Relaxed structures: Si8Ge3Sn5

In Si8Ge3Sn5, one Sn atom in 10 (next to 1 Ge and 3 Si) was replaced by C, As or Pb. All runs used one cell of 32 atoms, in which the atoms and the lattice relaxed.

Si8Ge3Sn5 (started in P1), relaxed in HSE06:
{"group": "Cm", "cell": {"a": 17.988, "b": 4.119, "c": 13.635, "beta": 128.5}, "sites": [["Ge", "2a", 0.0246, 0, 0.8319], ["Ge", "2a", 0.0534, 0.5, 0.1782], ["Ge", "2a", 0.1764, 0, 0.0496], ["Si", "2a", 0.0516, 0, 0.6784], ["Si", "2a", 0.1998, 0.5, 0.5622], ["Si", "2a", 0.2867, 0, 0.5979], ["Si", "2a", 0.3205, 0, 0.4539], ["Si", "2a", 0.4028, 0.5, 0.4785], ["Si", "2a", 0.4181, 0, 0.9606], ["Si", "2a", 0.4347, 0.5, 0.3345], ["Si", "2a", 0.4378, 0, 0.8046], ["Sn", "2a", 0.0281, 0.5, 0.3489], ["Sn", "2a", 0.1481, 0.5, 0.7033], ["Sn", "2a", 0.1589, 0, 0.2269], ["Sn", "2a", 0.2834, 0.5, 0.1025], ["Sn", "2a", 0.3247, 0.5, 0.9378]]}

Si8Ge3Sn5 (P1), relaxed in B3LYP:
32
Lattice="0.0005 8.3398 -0.0006 9.1196 2.0855 0.017 -0.5005 -2.0843 -10.8151" pbc="T T T"
Ge 2.295 2.088 -10.272
Ge 2.295 6.258 -10.272
Sn 3.786 0.003 -9.702
Sn 3.787 4.173 -9.702
Ge 8.065 2.084 -8.872
Ge 8.065 6.254 -8.872
Sn 0.445 2.083 -8.364
Sn 0.445 6.253 -8.364
Si 4.55 0.001 -7.196
Si 4.55 4.171 -7.196
Sn 6.127 2.086 -7.028
Sn 6.128 6.256 -7.028
Si 1.435 2.085 -5.903
Si 1.435 6.255 -5.903
Si 2.735 0 -5.636
Si 2.735 4.17 -5.637
Si 7.409 2.086 -4.716
Si 7.409 6.256 -4.717
Si 8.7 4.171 -4.334
Si 8.7 8.341 -4.335
Si 3.712 4.17 -3.475
Si 3.712 8.34 -3.475
Sn 5.256 2.085 -3.188
Sn 5.256 6.255 -3.188
Si 0.536 2.086 -2.109
Si 0.537 6.256 -2.109
Ge 1.894 4.171 -1.817
Ge 1.895 8.341 -1.818
Sn 6.457 2.086 -0.659
Sn 6.457 6.256 -0.659
Si 7.958 4.17 -0.408
Si 7.958 8.34 -0.409

C substituting for Sn (next to 1 Ge and 3 Si) in Si8Ge3Sn5 (P1), 1 in 10, relaxed in r2SCAN:
32
Lattice="-0.0032 8.111 0.0045 8.7937 2.0243 0.0116 -0.4746 -2.0335 -10.5149" pbc="T T T"
Ge 2.066 1.948 -10.012
Ge 2.234 6.123 -9.85
Sn 3.74 0.084 -9.36
Sn 3.591 3.941 -9.296
Ge 7.776 6.075 -8.669
Ge 7.421 2.019 -8.249
Sn 0.324 1.962 -8.052
Sn 0.336 6.14 -8.068
Si 4.73 0.396 -6.948
Si 4.71 3.661 -6.941
Sn 5.906 6.083 -6.868
C 5.899 2.031 -6.76
Si 1.586 6.082 -5.829
Si 1.413 2.021 -5.71
Si 2.794 0.083 -5.54
Si 2.785 3.969 -5.532
Si 6.93 2.016 -5.026
Si 7.233 6.094 -4.656
Si 8.425 8.182 -4.393
Si 8.303 3.982 -4.279
Si 3.585 4.046 -3.368
Si 3.567 8.109 -3.35
Sn 5.098 2.013 -3.2
Sn 5.109 6.089 -3.159
Si 0.479 6.136 -2.127
Si 0.432 1.983 -1.995
Ge 1.742 4.053 -1.835
Ge 1.842 8.12 -1.683
Sn 6.23 2.031 -0.708
Sn 6.126 6.063 -0.622
Si 7.652 8.081 -0.432
Si 7.625 4.067 -0.199

C substituting for Sn (next to 1 Ge and 3 Si) in Si8Ge3Sn5 (P1), 1 in 10, relaxed in PBEsol:
32
Lattice="-0.0025 8.0854 0.0037 8.7526 2.0186 0.0137 -0.4753 -2.026 -10.4818" pbc="T T T"
Ge 2.019 1.938 -9.984
Ge 2.221 6.115 -9.817
Sn 3.729 0.103 -9.309
Sn 3.565 3.92 -9.241
Ge 7.711 6.065 -8.638
Ge 7.366 2.019 -8.21
Sn 0.315 1.964 -8.001
Sn 0.333 6.129 -8.033
Si 4.716 0.406 -6.906
Si 4.7 3.623 -6.903
Sn 5.832 6.057 -6.845
C 5.876 2.016 -6.736
Si 1.606 6.064 -5.815
Si 1.406 2.016 -5.669
Si 2.78 0.087 -5.524
Si 2.776 3.953 -5.513
Si 6.911 2.004 -5.027
Si 7.218 6.076 -4.666
Si 8.392 8.164 -4.403
Si 8.246 3.957 -4.265
Si 3.582 4.039 -3.356
Si 3.551 8.084 -3.339
Sn 5.089 2.004 -3.201
Sn 5.104 6.079 -3.169
Si 0.473 6.119 -2.145
Si 0.421 1.967 -1.999
Ge 1.724 4.036 -1.847
Ge 1.834 8.09 -1.675
Sn 6.204 2.035 -0.705
Sn 6.08 6.045 -0.619
Si 7.626 8.053 -0.438
Si 7.607 4.068 -0.184

C substituting for Sn (next to 1 Ge and 3 Si) in Si8Ge3Sn5 (P1), 1 in 10, relaxed in HSE06:
32
Lattice="0.0001 8.1005 0.0012 8.7851 2.0251 0.0021 -0.4645 -2.0266 -10.4975" pbc="T T T"
Ge 2.072 1.957 -9.994
Ge 2.251 6.129 -9.825
Sn 3.747 0.1 -9.364
Sn 3.596 3.943 -9.289
Ge 7.788 6.087 -8.661
Ge 7.416 2.036 -8.237
Sn 0.34 6.153 -8.059
Sn 0.325 1.972 -8.036
Si 4.722 0.386 -6.947
Si 4.714 3.645 -6.937
Sn 5.918 6.065 -6.867
C 5.897 2.015 -6.76
Si 1.592 6.075 -5.828
Si 1.418 2.017 -5.703
Si 2.793 0.081 -5.533
Si 2.79 3.96 -5.529
Si 6.927 2.011 -5.03
Si 7.231 6.086 -4.654
Si 8.426 8.17 -4.399
Si 8.301 3.973 -4.286
Si 3.593 4.048 -3.369
Si 3.577 8.106 -3.35
Sn 5.101 2.017 -3.206
Sn 5.111 6.087 -3.16
Si 0.482 6.123 -2.122
Si 0.433 1.975 -1.993
Ge 1.743 4.041 -1.84
Ge 1.849 8.103 -1.681
Sn 6.232 2.042 -0.718
Sn 6.121 6.069 -0.627
Si 7.64 8.082 -0.443
Si 7.611 4.076 -0.212

C substituting for Sn (next to 1 Ge and 3 Si) in Si8Ge3Sn5 (P1), 1 in 10, relaxed in B3LYP:
32
Lattice="0 8.2095 0.0002 8.9033 2.0524 -0.0011 -0.4673 -2.0527 -10.6389" pbc="T T T"
Ge 2.135 1.997 -10.123
Ge 2.29 6.209 -9.964
Sn 3.798 0.097 -9.503
Sn 3.671 4.009 -9.435
Ge 7.91 6.169 -8.778
Ge 7.543 2.062 -8.367
Sn 0.342 2.004 -8.162
Sn 0.357 6.227 -8.175
Si 4.776 0.382 -7.047
Si 4.769 3.707 -7.037
Sn 6.026 6.15 -6.956
C 5.965 2.043 -6.841
Si 1.591 6.156 -5.901
Si 1.438 2.045 -5.795
Si 2.825 0.082 -5.602
Si 2.823 4.014 -5.6
Si 7.005 2.043 -5.078
Si 7.31 6.164 -4.703
Si 8.427 4.042 -4.357
Si 8.531 8.263 -4.443
Si 3.636 4.1 -3.422
Si 3.628 8.217 -3.405
Sn 5.156 2.047 -3.235
Sn 5.165 6.165 -3.188
Si 0.485 6.199 -2.136
Si 0.442 2.007 -2.025
Ge 1.776 4.096 -1.855
Ge 1.871 8.212 -1.72
Sn 6.312 2.063 -0.727
Sn 6.223 6.158 -0.645
Si 7.739 8.2 -0.446
Si 7.697 4.124 -0.246

As substituting for Sn (next to 1 Ge and 3 Si) in Si8Ge3Sn5 (P1), 1 in 10, relaxed in r2SCAN:
32
Lattice="-0.0008 8.276 0.0034 8.8991 2.0681 0.0179 -0.4884 -2.0734 -10.6423" pbc="T T T"
Ge 2.174 2.041 -10.121
Ge 2.243 6.221 -10.073
Sn 3.707 0.03 -9.535
Sn 3.657 4.097 -9.513
Ge 7.823 2.059 -8.658
Ge 7.859 6.208 -8.747
Sn 0.399 2.073 -8.184
Sn 0.419 6.197 -8.189
Si 4.503 0.064 -7.066
Si 4.501 4.069 -7.061
As 5.974 2.065 -6.893
Sn 5.997 6.207 -6.905
Si 1.418 2.067 -5.788
Si 1.473 6.206 -5.818
Si 2.679 0.026 -5.548
Si 2.68 4.111 -5.542
Si 7.218 2.062 -4.72
Si 7.286 6.21 -4.647
Si 8.461 4.126 -4.273
Si 8.494 8.286 -4.306
Si 3.626 4.138 -3.408
Si 3.62 8.27 -3.406
Sn 5.122 2.063 -3.183
Sn 5.14 6.207 -3.167
Si 0.512 2.049 -2.067
Si 0.523 6.224 -2.103
Ge 1.808 4.134 -1.813
Ge 1.845 8.278 -1.763
Sn 6.308 2.066 -0.681
Sn 6.276 6.207 -0.647
Si 7.745 4.142 -0.363
Si 7.763 8.27 -0.416

As substituting for Sn (next to 1 Ge and 3 Si) in Si8Ge3Sn5 (P1), 1 in 10, relaxed in PBEsol:
32
Lattice="-0.0012 8.2622 0.0048 8.8597 2.0643 0.0158 -0.4833 -2.0717 -10.6126" pbc="T T T"
Ge 2.153 2.03 -10.094
Ge 2.238 6.211 -10.035
Sn 3.699 0.033 -9.503
Sn 3.638 4.081 -9.477
Ge 7.818 6.197 -8.729
Ge 7.782 2.054 -8.633
Sn 0.415 6.186 -8.156
Sn 0.392 2.07 -8.148
Si 4.484 0.069 -7.037
Si 4.481 4.056 -7.032
As 5.946 2.06 -6.872
Sn 5.965 6.196 -6.884
Si 1.412 2.064 -5.764
Si 1.476 6.195 -5.799
Si 2.66 0.028 -5.53
Si 2.663 4.102 -5.522
Si 7.194 2.057 -4.717
Si 7.27 6.2 -4.641
Si 8.419 4.115 -4.26
Si 8.46 8.275 -4.3
Si 3.619 4.131 -3.399
Si 3.608 8.253 -3.395
Sn 5.104 2.057 -3.186
Sn 5.126 6.198 -3.172
Si 0.514 2.041 -2.067
Si 0.526 6.216 -2.105
Ge 1.796 4.126 -1.817
Ge 1.839 8.263 -1.752
Sn 6.285 2.063 -0.687
Sn 6.244 6.195 -0.648
Si 7.716 4.138 -0.368
Si 7.73 8.253 -0.427

As substituting for Sn (next to 1 Ge and 3 Si) in Si8Ge3Sn5 (P1), 1 in 10, relaxed in HSE06:
32
Lattice="0.0026 8.2564 -0.0038 8.9028 2.0668 0.0158 -0.4891 -2.0594 -10.6214" pbc="T T T"
Ge 2.184 2.048 -10.1
Ge 2.237 6.217 -10.058
Sn 3.713 0.033 -9.52
Sn 3.667 4.104 -9.5
Ge 7.863 6.203 -8.733
Ge 7.821 2.071 -8.633
Sn 0.404 2.076 -8.168
Sn 0.415 6.192 -8.176
Si 4.509 0.067 -7.054
Si 4.507 4.071 -7.05
As 5.973 2.069 -6.879
Sn 5.999 6.197 -6.9
Si 1.421 2.067 -5.778
Si 1.477 6.194 -5.814
Si 2.681 0.027 -5.541
Si 2.684 4.106 -5.536
Si 7.219 2.064 -4.717
Si 7.283 6.201 -4.647
Si 8.464 4.123 -4.276
Si 8.502 8.269 -4.312
Si 3.633 4.133 -3.406
Si 3.627 8.256 -3.408
Sn 5.129 2.063 -3.181
Sn 5.145 6.198 -3.165
Si 0.509 2.05 -2.066
Si 0.526 6.209 -2.106
Ge 1.815 4.127 -1.814
Ge 1.845 8.26 -1.772
Sn 6.311 2.063 -0.682
Sn 6.279 6.199 -0.65
Si 7.744 4.137 -0.365
Si 7.769 8.253 -0.425

Pb substituting for Sn (next to 1 Ge and 3 Si) in Si8Ge3Sn5 (P1), 1 in 10, relaxed in r2SCAN:
32
Lattice="-0.0012 8.2636 0.0017 9.0095 2.0647 0.0121 -0.4878 -2.0681 -10.6964" pbc="T T T"
Ge 2.28 2.069 -10.167
Ge 2.264 6.188 -10.181
Sn 3.732 -0.011 -9.599
Sn 3.749 4.137 -9.605
Ge 8.02 2.063 -8.821
Ge 7.96 6.195 -8.776
Sn 0.453 2.077 -8.275
Sn 0.451 6.186 -8.271
Si 4.459 -0.036 -7.117
Si 4.459 4.166 -7.116
Pb 6.061 2.066 -6.968
Sn 6.053 6.198 -6.949
Si 1.417 2.065 -5.841
Si 1.401 6.197 -5.829
Si 2.679 -0.006 -5.568
Si 2.678 4.138 -5.566
Si 7.327 6.195 -4.664
Si 7.349 2.065 -4.626
Si 8.601 4.136 -4.283
Si 8.589 8.258 -4.269
Si 3.664 4.13 -3.432
Si 3.665 8.26 -3.433
Sn 5.19 2.065 -3.155
Sn 5.191 6.194 -3.159
Si 0.555 2.068 -2.094
Si 0.548 6.192 -2.079
Ge 1.881 4.132 -1.787
Ge 1.871 8.262 -1.801
Sn 6.393 6.194 -0.656
Sn 6.382 2.063 -0.648
Si 7.88 4.127 -0.427
Si 7.874 8.264 -0.405

Pb substituting for Sn (next to 1 Ge and 3 Si) in Si8Ge3Sn5 (P1), 1 in 10, relaxed in PBEsol:
32
Lattice="-0.0035 8.2271 0.0021 8.99 2.053 0.029 -0.5061 -2.0594 -10.6852" pbc="T T T"
Ge 2.245 2.057 -10.154
Ge 2.232 6.158 -10.172
Sn 3.714 -0.012 -9.568
Sn 3.731 4.117 -9.568
Ge 7.973 2.052 -8.803
Ge 7.913 6.169 -8.757
Sn 0.442 2.07 -8.249
Sn 0.445 6.162 -8.247
Si 4.421 -0.041 -7.092
Si 4.425 4.148 -7.088
Pb 6.034 2.054 -6.938
Sn 6.024 6.17 -6.922
Si 1.401 2.055 -5.825
Si 1.383 6.169 -5.811
Si 2.649 -0.008 -5.548
Si 2.648 4.12 -5.545
Si 7.314 6.165 -4.652
Si 7.339 2.054 -4.61
Si 8.568 4.115 -4.261
Si 8.555 8.22 -4.245
Si 3.653 4.11 -3.424
Si 3.655 8.221 -3.428
Sn 5.18 2.055 -3.153
Sn 5.181 6.164 -3.155
Si 0.554 2.057 -2.106
Si 0.544 6.164 -2.089
Ge 1.872 4.113 -1.785
Ge 1.862 8.224 -1.803
Sn 6.363 2.05 -0.642
Sn 6.373 6.162 -0.647
Si 7.875 4.104 -0.422
Si 7.865 8.224 -0.397

Pb substituting for Sn (next to 1 Ge and 3 Si) in Si8Ge3Sn5 (P1), 1 in 10, relaxed in HSE06:
32
Lattice="0.0002 8.2497 -0.0003 9.0118 2.0627 0.0138 -0.4908 -2.0621 -10.6879" pbc="T T T"
Ge 2.279 2.068 -10.154
Ge 2.265 6.182 -10.169
Sn 3.735 -0.008 -9.589
Sn 3.751 4.133 -9.596
Ge 8.015 2.063 -8.806
Ge 7.961 6.188 -8.767
Sn 0.451 2.074 -8.267
Sn 0.451 6.177 -8.264
Si 4.463 -0.033 -7.11
Si 4.464 4.158 -7.111
Pb 6.057 2.062 -6.96
Sn 6.052 6.188 -6.944
Si 1.416 2.063 -5.836
Si 1.402 6.187 -5.824
Si 2.679 -0.006 -5.564
Si 2.679 4.131 -5.563
Si 7.325 6.187 -4.662
Si 7.343 2.064 -4.626
Si 8.599 4.13 -4.282
Si 8.588 8.245 -4.27
Si 3.67 4.126 -3.431
Si 3.671 8.249 -3.433
Sn 5.194 2.064 -3.152
Sn 5.195 6.187 -3.157
Si 0.553 2.067 -2.095
Si 0.548 6.184 -2.082
Ge 1.882 4.126 -1.789
Ge 1.873 8.249 -1.803
Sn 6.393 6.188 -0.655
Sn 6.382 2.063 -0.646
Si 7.879 4.123 -0.426
Si 7.874 8.252 -0.407

Pb substituting for Sn (next to 1 Ge and 3 Si) in Si8Ge3Sn5 (P1), 1 in 10, relaxed in B3LYP:
32
Lattice="0.0005 8.3611 -0.0001 9.1351 2.0909 0.0168 -0.501 -2.0902 -10.8349" pbc="T T T"
Ge 2.312 2.096 -10.289
Ge 2.3 6.265 -10.304
Sn 3.785 -0.008 -9.723
Sn 3.8 4.187 -9.729
Ge 8.126 2.092 -8.928
Ge 8.074 6.273 -8.886
Sn 0.454 2.101 -8.385
Sn 0.455 6.262 -8.383
Si 4.523 -0.036 -7.212
Si 4.525 4.217 -7.213
Pb 6.139 2.09 -7.049
Sn 6.134 6.271 -7.034
Si 1.435 2.091 -5.916
Si 1.42 6.271 -5.904
Si 2.723 -0.007 -5.642
Si 2.723 4.188 -5.642
Si 7.441 2.092 -4.679
Si 7.419 6.27 -4.718
Si 8.722 4.186 -4.338
Si 8.711 8.357 -4.326
Si 3.717 4.182 -3.483
Si 3.718 8.36 -3.485
Sn 5.261 2.092 -3.187
Sn 5.262 6.27 -3.191
Si 0.549 2.095 -2.12
Si 0.543 6.267 -2.106
Ge 1.905 4.182 -1.814
Ge 1.897 8.36 -1.827
Sn 6.468 2.091 -0.654
Sn 6.477 6.271 -0.662
Si 7.979 4.179 -0.429
Si 7.973 8.363 -0.408
